Tetragonal Fe9Co2Pt from first principles

The starting structure is that of Fe3Co (P4/mmm), with 1/3 of the Co replaced by Pt in one ordered arrangement.

VASP relaxed the cell in PBEsol, with PBE PAW potentials (Fe, Co, Pt), a 450 eV cutoff, Gaussian smearing of 0.1 eV. That geometry also served for the hybrid HSE06 (our DFT code).

Computing times, on virtual CPUs of a shared AMD EPYC server
Method | k-points | One run
PBEsol (VASP) | 7×7×4 | not given
r2SCAN (our DFT code) | 7×7×4 | 60 s on 1 CPU
HSE06 (our DFT code) | 7×7×4 | 92 s on 12 CPUs
HSEsol (our DFT code) | 7×7×4 | 56 s on 12 CPUs
PBEsol+DMFT (w2dynamics) | 8×8×4 | not given
One run is the wall time to compute the 12-atom cell from scratch, at fixed geometry with those k-points, plus any analysis of its bands, orbitals and charges, which differs between methods. DMFT's k-points and times are for primitive cells, which can have fewer atoms, and one run covers its bands and all the iterations of its loop.

The anisotropy is the energy with the spins across an axis, as a mean over such directions, less that with them along it. Here that axis is the crystal's main axis of symmetry. It is the spin-orbit part alone, with no dipolar or shape energy, for a perfectly ordered crystal at 0 K, from the magnetic force theorem on a finer k-mesh than the one listed (in the first method, 16×16×8). In tests on 17 metals, PBEsol gave the measured sign for 16, but came within a factor of two for only 10. HSE06 tends to make a metal's bands too wide and its moments too large, so a GGA is often nearer to measurement. The spins were started parallel, and another order may lie lower.

Formation energy (eV/atom): PBEsol gives −0.023
Spin moment per atom (μB): PBEsol gives 2.26, HSE06 gives 2.49
Volume per atom (Å³): PBEsol gives 11.51
Magnetocrystalline anisotropy (positive for an easy axis), in meV/atom: PBEsol gives 0.111

It has no band gap in PBEsol, and the states at the Fermi level are mainly Fe d. It has none in HSE06 or HSEsol either. r2SCAN in our DFT code disagrees on the magnetocrystalline anisotropy (positive for an easy axis), giving 0.034 meV/atom. Dynamical mean-field theory (PBEsol+DMFT in w2dynamics; U = 7.3 eV and J = 0.88 eV on Co d; U = 6.6 eV and J = 0.82 eV on Fe d) describes the paramagnet at 600 K. Such results depend on U and J. The paramagnet is a bad metal, in which d electrons of Fe scatter too strongly to form quasiparticles, so it has no mass enhancement. It has unscreened d moments of up to 2.2 μB.

At 0 K, PBEsol in our DFT code finds no imaginary vibration at the zone centre.

{"space_group": "P4/mmm (No. 123)", "abc_angstrom": [4.014, 4.014, 8.571], "angles": [90, 90, 90], "sites": [["Fe", "2h", 0.5, 0.5, 0.338], ["Fe", "4i", 0, 0.5, 0.1791], ["Fe", "1c", 0.5, 0.5, 0], ["Fe", "2e", 0, 0.5, 0.5], ["Co", "2g", 0, 0, 0.3377], ["Pt", "1a", 0, 0, 0]]}